Relaxed structures: Si3C

In Si3C, one C atom in 8 was replaced by B, O or P. All runs used one cell of 32 atoms, in which the atoms and the lattice relaxed.

B substituting for C in Si3C (P-4m2), 1 in 8, relaxed in r2SCAN (VASP):
{"group": "I-42m", "cell": {"a": 9.664, "c": 10.143}, "sites": [["B", "2a", 0, 0, 0], ["C", "2b", 0, 0, 0.5], ["C", "4c", 0, 0.5, 0], ["C", "8i", 0.2462, 0.2462, 0.5005], ["Si", "8i", 0.1233, 0.1233, 0.6023], ["Si", "8i", 0.1298, 0.1298, 0.1021], ["Si", "16j", 0.0012, 0.2513, 0.25], ["Si", "16j", 0.1241, 0.3751, 0.3996]]}

B substituting for C in Si3C (P-4m2), 1 in 8, relaxed in PBE (VASP):
{"group": "I-42m", "cell": {"a": 9.702, "c": 10.193}, "sites": [["B", "2a", 0, 0, 0], ["C", "2b", 0, 0, 0.5], ["C", "4c", 0, 0.5, 0], ["C", "8i", 0.2462, 0.2462, 0.5006], ["Si", "8i", 0.1233, 0.1233, 0.6019], ["Si", "8i", 0.1297, 0.1297, 0.1015], ["Si", "16j", 0.0013, 0.2514, 0.25], ["Si", "16j", 0.1241, 0.3751, 0.4003]]}

O substituting for C in Si3C (P-4m2), 1 in 8, relaxed in r2SCAN (VASP):
32
Lattice="0.1933 -6.9614 4.9504 6.9272 -0.2276 4.9017 -0.2276 6.9272 4.9017" pbc="T T T"
O 0.766 -0.792 2.474
Si 0.254 -2.017 3.486
Si 1.434 1.565 4.698
Si 5.004 1.665 4.882
Si 1.858 -1.88 5.034
Si 1.713 -5.371 5.133
Si 5.336 -1.687 5.151
Si 1.596 -0.042 6.347
Si 1.564 3.301 6.289
Si 5.001 3.459 6.274
Si 5.273 -3.575 6.436
Si 1.764 6.647 6.363
Si 1.763 -3.558 6.489
Si 4.997 0.168 6.568
C 3.534 -3.594 7.4
C 3.248 0.006 7.405
C -0.107 3.295 7.392
C 3.296 3.378 7.376
Si 6.506 1.677 8.184
Si 3.498 -1.823 8.311
Si 3.515 -5.332 8.365
Si 3.215 1.673 8.477
Si 3.373 5.11 8.462
Si 5.311 -1.773 9.667
Si 1.82 -1.918 9.767
Si 5.009 1.67 9.87
Si 5.219 -0.131 11.264
C 6.861 -3.536 12.297
C 3.573 -0.18 12.31
C 6.866 -0.226 12.302
Si 6.771 1.421 13.34
Si 6.91 -1.883 13.355

O substituting for C in Si3C (P-4m2), 1 in 8, relaxed in PBE (VASP):
32
Lattice="0.1955 -6.9879 4.9744 6.9545 -0.2289 4.9268 -0.2289 6.9545 4.9268" pbc="T T T"
O 0.758 -0.783 2.486
Si 0.256 -2.031 3.506
Si 1.435 1.571 4.718
Si 5.021 1.669 4.91
Si 1.872 -1.888 5.06
Si 1.717 -5.39 5.161
Si 5.359 -1.689 5.182
Si 1.572 3.308 6.327
Si 5.018 3.475 6.31
Si 1.603 -0.04 6.381
Si 1.777 6.673 6.394
Si 1.769 -3.572 6.531
Si 5.296 -3.587 6.472
Si 5.022 0.169 6.614
C 3.551 -3.609 7.437
C 3.259 0.008 7.442
C -0.108 3.304 7.428
C 3.309 3.391 7.413
Si 6.532 1.679 8.212
Si 3.513 -1.827 8.343
Si 3.529 -5.355 8.402
Si 3.225 1.683 8.516
Si 3.393 5.129 8.499
Si 5.332 -1.775 9.713
Si 1.83 -1.93 9.814
Si 5.031 1.679 9.917
Si 5.243 -0.13 11.323
C 6.888 -3.546 12.359
C 3.592 -0.18 12.373
C 6.895 -0.228 12.364
Si 6.936 -1.891 13.42
Si 6.797 1.424 13.404

P substituting for C in Si3C (P-4m2), 1 in 8, relaxed in r2SCAN (VASP):
{"group": "I-42m", "cell": {"a": 9.876, "c": 9.966}, "sites": [["C", "2b", 0, 0, 0.5], ["C", "4c", 0, 0.5, 0], ["C", "8i", 0.2415, 0.2415, 0.5008], ["P", "2a", 0, 0, 0], ["Si", "8i", 0.1201, 0.1201, 0.6033], ["Si", "8i", 0.1463, 0.1463, 0.115], ["Si", "16j", 0.0018, 0.254, 0.7493], ["Si", "16j", 0.1222, 0.3752, 0.4004]]}

P substituting for C in Si3C (P-4m2), 1 in 8, relaxed in PBE (VASP):
{"group": "I-42m", "cell": {"a": 9.919, "c": 10.017}, "sites": [["C", "2b", 0, 0, 0.5], ["C", "4c", 0, 0.5, 0], ["C", "8i", 0.2412, 0.2412, 0.5007], ["P", "2a", 0, 0, 0], ["Si", "8i", 0.12, 0.12, 0.603], ["Si", "8i", 0.1467, 0.1467, 0.115], ["Si", "16j", 0.002, 0.2542, 0.7494], ["Si", "16j", 0.1221, 0.375, 0.401]]}
